Relaxed structures: Sn2CuO3

Sheets with different numbers of (001) layers were taken from layered Sn2CuO3, stacked as in the bulk. Indices refer to the conventional cell of the ordered crystal (P4/nmm). Each sheet stands free in vacuum, and its atoms and in-plane lattice relaxed.

A sheet of Sn2CuO3 (P4/nmm), 1 layer, relaxed in rev-vdW-DF2 (VASP):
12
Lattice="3.8243 0 0 0 3.8243 0 0 0 24.2014" pbc="T T F"
Sn 1.912 0 6.444
O 0 0 7.626
O 1.912 1.912 7.626
Sn 0 1.912 8.8
Cu 0 1.912 11.661
O 0 0 12.101
O 1.912 1.912 12.101
Cu 1.912 0 12.541
Sn 1.912 0 15.402
O 0 0 16.575
O 1.912 1.912 16.575
Sn 0 1.912 17.757

A sheet of Sn2CuO3 (P4/nmm), 2 layers, relaxed in rev-vdW-DF2 (VASP):
24
Lattice="3.8295 0 0 0 3.8295 0 0 0 37.9156" pbc="T T F"
Sn 1.915 0 6.416
O 0 0 7.597
O 1.915 1.915 7.597
Sn 0 1.915 8.768
Cu 0 1.915 11.627
O 0 0 12.062
O 1.915 1.915 12.062
Cu 1.915 0 12.498
Sn 1.915 0 15.35
O 0 0 16.516
O 1.915 1.915 16.516
Sn 0 1.915 17.687
Sn 1.915 0 20.228
O 0 0 21.399
O 1.915 1.915 21.399
Sn 0 1.915 22.566
Cu 0 1.915 25.417
O 0 0 25.853
O 1.915 1.915 25.853
Cu 1.915 0 26.288
Sn 1.915 0 29.148
O 0 0 30.319
O 1.915 1.915 30.319
Sn 0 1.915 31.5
